Monoclinic Y3GaAlN5 from first principles

Y3GaAlN5 was derived from In3GaAlN5 (Cm; itself made from InN by substitution) by replacing In by Y.

Method
VASP relaxed the cell in PBEsol, with PBE PAW potentials (N, Al, Ga_d, Y_sv), a 520 eV cutoff, Gaussian smearing of 0.02 eV. That geometry also served for r2SCAN (VASP). A copy was also relaxed with the machine-learned potential MACE-MPA-0.

Computing times, on virtual CPUs of a shared server
Method | k-points | One run
PBEsol (VASP) | 8×8×8 | 3.7 min on 2 CPUs
r2SCAN (VASP) | 8×8×8 | 3.9 min on 8 CPUs
MACE-MPA-0 | n/a | under 1 s on 1 CPU
One run is the wall time to compute the 10-atom cell from scratch, at fixed geometry with those k-points, plus any analysis of its bands, orbitals and charges, which differs between methods.

Structure
{"space_group": "Cm (No. 8)", "abc_angstrom": [10.615, 3.226, 8.043], "angles": [90, 115.99, 90], "sites": [["N", "2a", 0.1894, 0, 0.3063], ["N", "2a", 0.0085, 0, 0.4908], ["N", "2a", 0.8319, 0, 0.7467], ["N", "2a", 0.5976, 0, 0.9155], ["N", "2a", 0.4161, 0, 0.1008], ["Al", "2a", 0.9943, 0, 0.9911], ["Ga", "2a", 0.5757, 0, 0.3587], ["Y", "2a", 0.7934, 0, 0.195], ["Y", "2a", 0.395, 0, 0.5973], ["Y", "2a", 0.1982, 0, 0.7977]]}

Stability
At 0 K, MACE-MPA-0 finds almost no stiffness against one strain.

Properties
Property | Method and value
Band gap (eV) | PBEsol gives 0.90, r2SCAN gives 1.43
Formation energy (eV/atom) | PBEsol gives −1.284, MACE-MPA-0 gives −1.148
Volume per atom (Å³) | PBEsol gives 12.38, MACE-MPA-0 gives 12.89
Harmonic-mean electron mass (m_e) | PBEsol gives 0.333
Harmonic-mean hole mass (m_e) | PBEsol gives 0.50

In PBEsol the gap is indirect; the valence edge is mainly N p; the conduction edge is mainly Y d.